Relaxed structures: Ag2In2Sn

Films of Ag2In2Sn with (100) faces were cut to different thicknesses. Each has the bulk's composition, and bare surfaces. Indices refer to the conventional cell of the ordered crystal (P4/mbm). The in-plane lattice was held at the bulk's, and all atoms relaxed.

The (100) surface of Ag2In2Sn (P4/mbm), 4.1 Å film, relaxed in PBEsol:
5
Lattice="8.1308 0 0 0 3.2903 0 0 0 15.865" pbc="T T F"
In 1.568 1.645 6.737
Ag 7.21 0 6.814
Sn 4.065 0 7.932
Ag 0.921 0 9.051
In 6.563 1.645 9.128

The (100) surface of Ag2In2Sn (P4/mbm), 8.2 Å film, relaxed in PBEsol:
10
Lattice="8.1308 0 0 0 3.2903 0 0 0 19.9757" pbc="T T F"
In 1.106 1.645 6.706
Ag 6.746 0 7.002
Sn 3.962 0 7.837
Ag 1.338 0 9.31
In 7.174 1.645 9.302
Ag 5.403 0 10.666
In 3.109 1.645 10.673
Sn 8.028 0 12.138
Ag 2.681 0 12.974
In 5.171 1.645 13.27

The (100) surface of Ag2In2Sn (P4/mbm), 12.3 Å film, relaxed in PBEsol:
15
Lattice="8.1308 0 0 0 3.2903 0 0 0 24.0864" pbc="T T F"
In 1.891 1.645 7.131
Sn 4.696 0 7.385
Ag 7.607 0 7.417
Ag 1.398 0 9.609
In 6.854 1.645 9.631
In 3.721 1.645 9.959
Ag 5.393 0 11.758
Sn 0 0 12.043
Ag 2.738 0 12.328
In 4.409 1.645 14.127
Ag 6.733 0 14.477
In 1.277 1.645 14.455
Ag 0.524 0 16.669
Sn 3.434 0 16.701
In 6.24 1.645 16.956

The (100) surface of Ag2In2Sn (P4/mbm), 16.4 Å film, relaxed in PBEsol:
20
Lattice="8.1308 0 0 0 3.2903 0 0 0 28.1971" pbc="T T F"
In 1.536 1.645 7.121
Ag 7.277 0 7.28
Sn 4.363 0 7.389
In 6.639 1.645 9.522
Ag 0.959 0 9.704
In 3.26 1.645 9.893
Ag 5.094 0 11.354
Sn 7.81 0 12.248
Ag 2.583 0 12.462
In 5.198 1.645 13.72
In 1.132 1.645 14.477
Ag 6.648 0 15.735
Sn 3.745 0 15.949
Ag 1.029 0 16.843
In 7.325 1.645 18.304
Ag 5.024 0 18.493
In 2.574 1.645 18.675
Sn 0.298 0 20.808
Ag 3.212 0 20.917
In 5.601 1.645 21.076
